Relaxed structures: Pd4Cu5

Films of Pd4Cu5 were cut with (001) or (010) faces. Each has the bulk's composition, and bare surfaces. Indices refer to the conventional cell of the ordered crystal (Immm). On the cubic axes of the simpler crystal in which Cu and Pd aren't told apart, (001) is of the type {100} and (010) is of the type {110}. The in-plane lattice was held at the bulk's, and all atoms relaxed.

Pd4Cu5 (Immm), relaxed in LDA (SIESTA):
{"group": "Immm", "cell": {"a": 2.671, "b": 7.946, "c": 10.506}, "sites": [["Cu", "2a", 0, 0, 0], ["Cu", "4g", 0, 0.3478, 0], ["Cu", "4i", 0, 0, 0.3329], ["Pd", "8l", 0, 0.3295, 0.3411]]}

The (001) surface of Pd4Cu5 (Immm), 10.6 Å film, relaxed in r2SCAN (our DFT code):
18
Lattice="8.0982 0 0 0 2.7333 0 0 0 21.8849" pbc="T T F"
Pd 2.607 0 6.564
Pd 5.491 0 6.564
Cu 0 0 6.67
Cu 4.049 1.367 8.218
Cu 1.264 1.367 8.299
Cu 6.834 1.367 8.299
Pd 2.688 0 9.979
Pd 5.411 0 9.979
Cu 0 0 10.05
Cu 4.049 1.367 11.835
Pd 1.361 1.367 11.906
Pd 6.737 1.367 11.906
Cu 2.785 0 13.586
Cu 5.313 0 13.586
Cu 0 0 13.667
Cu 4.049 1.367 15.214
Pd 1.442 1.367 15.321
Pd 6.656 1.367 15.321

The (001) surface of Pd4Cu5 (Immm), 10.6 Å film, relaxed in PBEsol (our DFT code):
18
Lattice="8.0368 0 0 0 2.7066 0 0 0 21.8849" pbc="T T F"
Pd 2.602 0 6.559
Pd 5.434 0 6.559
Cu 0 0 6.656
Cu 4.018 1.353 8.227
Cu 1.262 1.353 8.293
Cu 6.775 1.353 8.293
Cu 0 0 10.045
Pd 2.668 0 9.989
Pd 5.368 0 9.989
Cu 4.018 1.353 11.84
Pd 1.35 1.353 11.896
Pd 6.687 1.353 11.896
Cu 2.756 0 13.592
Cu 5.281 0 13.592
Cu 0 0 13.658
Cu 4.018 1.353 15.229
Pd 1.416 1.353 15.326
Pd 6.621 1.353 15.326

The (001) surface of Pd4Cu5 (Immm), 10.6 Å film, relaxed in LDA (SIESTA):
18
Lattice="7.9483 0 0 0 2.6712 0 0 0 21.8849" pbc="T T F"
Pd 2.576 0 6.611
Pd 5.373 0 6.611
Cu 0 0 6.699
Cu 1.248 1.336 8.332
Cu 3.974 1.336 8.266
Cu 6.7 1.336 8.332
Pd 2.639 0 10.001
Pd 5.309 0 10.001
Cu 0 0 10.059
Cu 3.974 1.336 11.826
Pd 1.335 1.336 11.884
Pd 6.613 1.336 11.884
Cu 0 0 13.619
Cu 2.726 0 13.553
Cu 5.223 0 13.553
Cu 3.974 1.336 15.186
Pd 1.398 1.336 15.273
Pd 6.55 1.336 15.273

The (010) surface of Pd4Cu5 (Immm), 8.0 Å film, relaxed in r2SCAN (our DFT code):
18
Lattice="10.6493 0 0 0 2.7333 0 0 0 19.7624" pbc="T T F"
Pd 3.363 0 6.493
Pd 7.287 0 6.493
Cu 0 0 6.753
Cu 5.325 1.367 7.635
Cu 1.703 1.367 7.925
Cu 8.946 1.367 7.925
Cu 0 0 9.183
Pd 3.648 0 9.162
Pd 7.001 0 9.162
Pd 1.676 1.367 10.6
Cu 5.325 1.367 10.58
Pd 8.973 1.367 10.6
Cu 3.621 0 11.837
Cu 7.028 0 11.837
Cu 0 0 12.128
Cu 5.325 1.367 13.01
Pd 1.962 1.367 13.27
Pd 8.687 1.367 13.27

The (010) surface of Pd4Cu5 (Immm), 8.0 Å film, relaxed in PBEsol (our DFT code):
18
Lattice="10.6421 0 0 0 2.7066 0 0 0 19.7624" pbc="T T F"
Pd 3.371 0 6.524
Pd 7.271 0 6.524
Cu 0 0 6.764
Cu 5.321 1.353 7.666
Cu 1.701 1.353 7.937
Cu 8.941 1.353 7.937
Cu 0 0 9.197
Pd 3.633 0 9.169
Pd 7.009 0 9.169
Pd 1.688 1.353 10.593
Cu 5.321 1.353 10.565
Pd 8.954 1.353 10.593
Cu 3.62 0 11.825
Cu 7.022 0 11.825
Cu 0 0 12.097
Cu 5.321 1.353 12.998
Pd 1.95 1.353 13.239
Pd 8.692 1.353 13.239

The (010) surface of Pd4Cu5 (Immm), 8.0 Å film, relaxed in LDA (SIESTA):
18
Lattice="10.502 0 0 0 2.6712 0 0 0 19.7624" pbc="T T F"
Pd 3.309 0 6.557
Pd 7.193 0 6.557
Cu 0 0 6.788
Cu 5.251 1.336 7.689
Cu 1.676 1.336 7.973
Cu 8.826 1.336 7.973
Cu 0 0 9.209
Pd 3.586 0 9.174
Pd 6.916 0 9.174
Pd 1.665 1.336 10.589
Cu 5.251 1.336 10.553
Pd 8.837 1.336 10.589
Cu 3.575 0 11.789
Cu 6.926 0 11.789
Cu 0 0 12.074
Cu 5.251 1.336 12.974
Pd 1.942 1.336 13.206
Pd 8.56 1.336 13.206
